Relaxed structures: GaAlPSb

In GaAlPSb, a fraction x of the P atoms was replaced by N. Every composition used one cell of 8 atoms with 2 of these sites, and the atoms and the lattice relaxed.

GaAlPSb (P2221), relaxed in optB86b-vdW (VASP):
{"group": "P222_1", "cell": {"a": 5.813, "b": 5.854, "c": 5.822}, "sites": [["Al", "2c", 0, 0.2166, 0.25], ["Ga", "2d", 0.5, 0.2285, 0.75], ["P", "2a", 0.2527, 0, 0], ["Sb", "2b", 0.2451, 0.5, 0.5]]}

Ga2Al2PNSb2 (P2), relaxed in optB86b-vdW (VASP):
{"group": "P2", "cell": {"a": 5.526, "b": 5.431, "c": 5.729, "beta": 90.87}, "sites": [["Al", "2e", 0.2096, 0.9642, 0.3198], ["Ga", "2e", 0.2355, 0.5254, 0.7076], ["N", "1b", 0, 0.749, 0.5], ["P", "1d", 0.5, 0.2412, 0.5], ["Sb", "1a", 0, 0.2441, 0], ["Sb", "1c", 0.5, 0.7865, 0]]}

Ga2Al2PNSb2 (P2), relaxed in r2SCAN (our DFT code):
{"group": "P2", "cell": {"a": 5.516, "b": 5.462, "c": 5.64, "beta": 90.44}, "sites": [["Al", "2e", 0.2131, 0.9665, 0.3154], ["Ga", "2e", 0.2325, 0.5246, 0.7075], ["N", "1b", 0, 0.7536, 0.5], ["P", "1d", 0.5, 0.2445, 0.5], ["Sb", "1a", 0, 0.2447, 0], ["Sb", "1c", 0.5, 0.7752, 0]]}

GaAlNSb (P2221), unstable to distortion according to a learned potential, relaxed in optB86b-vdW (VASP):
{"group": "P222_1", "cell": {"a": 4.895, "b": 6.194, "c": 4.935}, "sites": [["Al", "2c", 0, 0.1466, 0.25], ["Ga", "2d", 0.5, 0.1519, 0.75], ["N", "2a", 0.2298, 0, 0], ["Sb", "2b", 0.249, 0.5, 0.5]]}

GaAlNSb (P2221), unstable to distortion according to a learned potential, relaxed in r2SCAN (our DFT code):
{"group": "P222_1", "cell": {"a": 4.925, "b": 6.0, "c": 4.958}, "sites": [["Al", "2c", 0, 0.1447, 0.25], ["Ga", "2d", 0.5, 0.1543, 0.75], ["N", "2a", 0.2337, 0, 0], ["Sb", "2b", 0.2448, 0.5, 0.5]]}
